Relaxed structures: K2CaPbO4

In K2CaPbO4, a fraction x of the K atoms was replaced by Rb. Every composition used one cell of 8 atoms with 2 of these sites, and the atoms and the lattice relaxed.

K2CaPbO4 (P2/m), relaxed in r2SCAN (our DFT code):
{"group": "P2/m", "cell": {"a": 5.912, "b": 3.456, "c": 6.463, "beta": 107.66}, "sites": [["Ca", "1g", 0.5, 0, 0.5], ["K", "1a", 0, 0, 0], ["K", "1e", 0.5, 0.5, 0], ["O", "2m", 0.2207, 0, 0.6968], ["O", "2n", 0.2457, 0.5, 0.3125], ["Pb", "1f", 0, 0.5, 0.5]]}

K2CaPbO4 (P2/m), relaxed in r2SCAN+rVV10 (our DFT code):
{"group": "P2/m", "cell": {"a": 5.885, "b": 3.441, "c": 6.429, "beta": 107.65}, "sites": [["Ca", "1g", 0.5, 0, 0.5], ["K", "1a", 0, 0, 0], ["K", "1e", 0.5, 0.5, 0], ["O", "2m", 0.2211, 0, 0.6976], ["O", "2n", 0.246, 0.5, 0.3111], ["Pb", "1f", 0, 0.5, 0.5]]}

K2CaPbO4 (P2/m), relaxed in optB88-vdW (SIESTA):
{"group": "P2/m", "cell": {"a": 5.978, "b": 3.51, "c": 6.47, "beta": 107.76}, "sites": [["Ca", "1g", 0.5, 0, 0.5], ["K", "1a", 0, 0, 0], ["K", "1e", 0.5, 0.5, 0], ["O", "2m", 0.227, 0, 0.7027], ["O", "2n", 0.2516, 0.5, 0.3064], ["Pb", "1f", 0, 0.5, 0.5]]}

RbKCaPbO4 (P2/m), relaxed in PBEsol (our DFT code):
{"group": "P2/m", "cell": {"a": 5.93, "b": 3.472, "c": 6.646, "beta": 108.48}, "sites": [["Ca", "1g", 0.5, 0, 0.5], ["K", "1e", 0.5, 0.5, 0], ["O", "2m", 0.2262, 0, 0.6946], ["O", "2n", 0.2475, 0.5, 0.3221], ["Pb", "1f", 0, 0.5, 0.5], ["Rb", "1a", 0, 0, 0]]}

RbKCaPbO4 (P2/m), relaxed in r2SCAN+rVV10 (our DFT code):
{"group": "P2/m", "cell": {"a": 5.91, "b": 3.465, "c": 6.66, "beta": 108.35}, "sites": [["Ca", "1g", 0.5, 0, 0.5], ["K", "1e", 0.5, 0.5, 0], ["O", "2m", 0.2251, 0, 0.6935], ["O", "2n", 0.2464, 0.5, 0.3223], ["Pb", "1f", 0, 0.5, 0.5], ["Rb", "1a", 0, 0, 0]]}

RbKCaPbO4 (P2/m), relaxed in optB88-vdW (SIESTA):
{"group": "P2/m", "cell": {"a": 6.008, "b": 3.537, "c": 6.68, "beta": 108.16}, "sites": [["Ca", "1g", 0.5, 0, 0.5], ["K", "1e", 0.5, 0.5, 0], ["O", "2m", 0.2304, 0, 0.6982], ["O", "2n", 0.2534, 0.5, 0.3169], ["Pb", "1f", 0, 0.5, 0.5], ["Rb", "1a", 0, 0, 0]]}

Rb2CaPbO4 (P2/m), relaxed in PBEsol (our DFT code):
{"group": "P2/m", "cell": {"a": 5.959, "b": 3.485, "c": 6.703, "beta": 107.24}, "sites": [["Ca", "1g", 0.5, 0, 0.5], ["O", "2m", 0.2185, 0, 0.6878], ["O", "2n", 0.2501, 0.5, 0.3219], ["Pb", "1f", 0, 0.5, 0.5], ["Rb", "1a", 0, 0, 0], ["Rb", "1e", 0.5, 0.5, 0]]}

Rb2CaPbO4 (P2/m), relaxed in optB88-vdW (SIESTA):
{"group": "P2/m", "cell": {"a": 6.045, "b": 3.552, "c": 6.757, "beta": 107.23}, "sites": [["Ca", "1g", 0.5, 0, 0.5], ["O", "2m", 0.2231, 0, 0.6914], ["O", "2n", 0.2547, 0.5, 0.3177], ["Pb", "1f", 0, 0.5, 0.5], ["Rb", "1a", 0, 0, 0], ["Rb", "1e", 0.5, 0.5, 0]]}
